Relaxed structures: Nb4VSe8

One point defect at a time was put into Nb4VSe8: Se vacancy (3-fold site); V-on-Se antisite (3-fold site); V-on-Nb antisite (site 2 of 2). The perfect cell has 26 atoms. Its lattice was held, and the atoms relaxed.

Nb4VSe8 (P63/mmc), spin-polarized, relaxed in PBEsol:
{"group": "P6_3/mmc", "cell": {"a": 6.862, "c": 12.567}, "sites": [["Nb", "2b", 0, 0, 0.25], ["Nb", "6h", 0.0133, 0.5066, 0.75], ["Se", "4f", "1/3", "2/3", 0.6135], ["Se", "12k", 0.168, 0.336, 0.1185], ["V", "2a", 0, 0, 0]]}

A neutral Se vacancy (3-fold site) in Nb4VSe8 (P63/mmc), 26-atom cell, spin-polarized, relaxed in PBEsol:
{"group": "P3m1", "cell": {"a": 6.862, "c": 12.567}, "sites": [["Nb", "1a", 0, 0, 0.2504], ["Nb", "1a", 0, 0, 0.7496], ["Nb", "3d", 0.0137, 0.5068, 0.749], ["Nb", "3d", 0.5123, 0.0247, 0.2517], ["Se", "1b", "1/3", "2/3", 0.6123], ["Se", "1b", "1/3", "2/3", 0.8857], ["Se", "1c", "2/3", "1/3", 0.3914], ["Se", "3d", 0.1689, 0.3379, 0.1192], ["Se", "3d", 0.1697, 0.3395, 0.3802], ["Se", "3d", 0.3358, 0.1679, 0.6181], ["Se", "3d", 0.3366, 0.1683, 0.881], ["V", "1a", 0, 0, 0.4998], ["V", "1a", 0, 0, 0.9999]]}

A neutral V-on-Nb antisite (site 2 of 2) in Nb4VSe8 (P63/mmc), 26-atom cell, spin-polarized, relaxed in PBEsol:
{"group": "Amm2", "cell": {"a": 12.567, "b": 6.862, "c": 11.885}, "sites": [["Nb", "2a", 0, 0, 0.0021], ["Nb", "2b", 0.5, 0, 0.4924], ["Nb", "2b", 0.5, 0, 0.9986], ["Nb", "4d", 0, 0.2405, 0.7469], ["Nb", "4e", 0.5, 0.2405, 0.2526], ["Se", "4c", 0.1321, 0, 0.1694], ["Se", "4c", 0.1327, 0, 0.6623], ["Se", "4c", 0.3636, 0, 0.3325], ["Se", "4c", 0.3675, 0, 0.8311], ["Se", "8f", 0.1281, 0.2428, 0.4194], ["Se", "8f", 0.3685, 0.2484, 0.583], ["V", "2a", 0, 0, 0.5083], ["V", "4c", 0.2485, 0, 0.9996]]}
